Tetragonal Zr2VZn from first principles

Zr2VZn was modelled from Ti2VZn (P4/mmm) by replacing Ti by Zr.

Our DFT code relaxed the cell in r2SCAN, with our DFT code's soft PAW datasets, plane waves to 500 eV, Gaussian smearing of 0.1 eV. A copy was also relaxed with PBEsol (our DFT code).

Computing times, on virtual CPUs of a shared AMD EPYC server
Method | k-points | One run
r2SCAN (our DFT code) | 12×12×6 | 46 s on 1 CPU
PBEsol (our DFT code) | 12×12×6 | 30 s on 1 CPU
TM (VASP) | 12×12×6 | not given
rSCAN (GPAW) | 12×12×6 | not given
HSE06 (our DFT code) | 10×10×5 | 78 s on 4 CPUs
HISS+SOC (our DFT code) | 10×10×5 | 7.9 min on 12 CPUs
PBEsol+DMFT (w2dynamics) | 16×16×8 | not given
One run is the wall time to compute the 4-atom cell from scratch, at fixed geometry with those k-points, plus any analysis of its bands, orbitals and charges, which differs between methods. DMFT's k-points and times are for primitive cells, which can have fewer atoms, and one run covers its bands and all the iterations of its loop.

The plasma energy is the unscreened one, from the bands' slopes on the Fermi surface, which was sampled on a fine grid of its own, and not on the k-mesh. It is not the plasmon's energy, which is shifted by transitions between bands. Among metals that have been measured, Drude fits to optical data mostly come within 10% of such values for simple and noble metals. They are up to about 40% lower for transition metals and their compounds, and lower still for strongly correlated ones. The mean over directions is a root mean square. The product ρλ of resistivity and mean free path follows from the Fermi surface alone, which was sampled on a fine grid of its own, and not on the k-mesh. It assumes one mean free path λ for all electrons, and gives neither ρ nor λ by itself. The smaller it is, the less resistivity a thin film's or wire's surfaces add. As a guide to real films it is rough: among metals that have been measured, fits to resistivity against thickness match it for some, and are larger for most, at times tenfold. The mean over directions is a harmonic one, and can be far from the value in any one direction: here the values in the basal plane and along c differ by a factor of up to 1.6.

The crystal is tetragonal (P4/mmm). Its primitive cell in extended XYZ format, in Å:
4
Lattice="3.3446 0 0 0 3.3446 0 0 0 6.5529" pbc="T T T"
Zr 0 0 1.589
Zr 0 0 4.964
V 1.672 1.672 0
Zn 1.672 1.672 3.276

Method | Formation energy (eV/atom) | Volume per atom (Å³) | Drude plasma energy (mean over directions), in eV | Resistivity times mean free path, ρλ (mean over directions), in 10⁻¹⁶ Ω m²
r2SCAN | −0.051 | 18.33 | 4.38 | 9.04
PBEsol | −0.056 | 17.70 | 4.49 | 8.61

It has no band gap in r2SCAN, and the states at the Fermi level are mainly V d and Zr d. It has none in HSE06 or HISS+SOC either. Dynamical mean-field theory (PBEsol+DMFT in w2dynamics; U = 4.9 eV and J = 0.64 eV on V d) describes the paramagnet at 600 K. Such results depend on U and J. The paramagnet is a metal whose quasiparticles are damped, so its mass enhancement is rough. It has a mass enhancement of 2.4 and unscreened d moments of up to 1.6 μB.

At 0 K, r2SCAN finds an imaginary vibration in a supercell of 128 atoms, which may only come from too few k-points, though PBEsol finds no imaginary vibration in a supercell of 128 atoms.